Relaxed structures: Sr

The outermost plane of Sr on both faces of a (311) film of Sr was replaced by Ca, Cs or Pb. The film has 11 atoms in its cell. They relaxed, at the in-plane lattice that an earlier step gave it.

A (311) film of Sr, about 8 Å thick, relaxed in PBEsol (Quantum ESPRESSO):
11
Lattice="6.6145 0 0 -3.3072 10.9689 0 0 0 20.2602" pbc="T T F"
Sr 3.307 7.486 6.592
Sr 3.307 3.312 7.37
Sr 0 9.999 8.025
Sr 0 5.929 8.712
Sr 0 1.835 9.332
Sr 3.307 8.975 10.13
Sr 3.307 5.145 10.928
Sr 3.307 1.052 11.548
Sr 0 7.95 12.235
Sr 0 3.668 12.891
Sr 3.307 10.463 13.668

A (311) film of Sr, about 8 Å thick, with Ca for the outermost Sr, relaxed in PBEsol (Quantum ESPRESSO):
11
Lattice="6.6145 0 0 -3.3072 10.9689 0 0 0 20.0808" pbc="T T F"
Ca 3.307 7.291 6.83
Sr 3.307 3.254 7.303
Sr 0 9.891 7.909
Sr 0 5.89 8.672
Sr 0 1.814 9.288
Sr 3.307 8.975 10.04
Sr 3.307 5.167 10.793
Sr 3.307 1.091 11.409
Sr 0 8.058 12.172
Sr 0 3.726 12.778
Ca 3.307 10.658 13.251

A (311) film of Sr, about 8 Å thick, with Cs for the outermost Sr, relaxed in PBEsol (Quantum ESPRESSO):
11
Lattice="6.6145 0 0 -3.3072 10.9689 0 0 0 20.0808" pbc="T T F"
Cs 3.307 8.117 5.481
Sr 3.307 3.536 7.154
Sr 0 10.314 7.973
Sr 0 6.093 8.476
Sr 0 1.996 9.174
Sr 3.307 8.975 10.04
Sr 3.307 4.984 10.906
Sr 3.307 0.887 11.605
Sr 0 7.635 12.108
Sr 0 3.444 12.927
Cs 3.307 9.832 14.6

A (311) film of Sr, about 8 Å thick, with Pb for the outermost Sr, relaxed in PBEsol (Quantum ESPRESSO):
11
Lattice="6.6145 0 0 -3.3072 10.9689 0 0 0 20.0808" pbc="T T F"
Sr 3.307 3.466 7.334
Pb 3.307 6.744 7.758
Sr 0 9.789 7.829
Sr 0 5.921 8.648
Sr 0 1.784 9.226
Sr 3.307 8.975 10.04
Sr 3.307 5.196 10.855
Sr 3.307 1.06 11.433
Pb 0 0.236 12.323
Sr 0 8.16 12.252
Sr 0 3.514 12.747
